Relaxed structures: Co3Fe

In Co3Fe, every Co atom was replaced by Pd or Pt. Each began in the structure of Co3Fe, and the atoms and the lattice relaxed within its symmetry.

Pt3Fe (Pm-3m), held on the lattice of Co3Fe, spin-polarized, relaxed in PBE (VASP):
{"group": "Pm-3m", "cell": {"a": 3.542}, "sites": [["Fe", "1a", 0, 0, 0], ["Pt", "3c", 0, 0.5, 0.5]]}
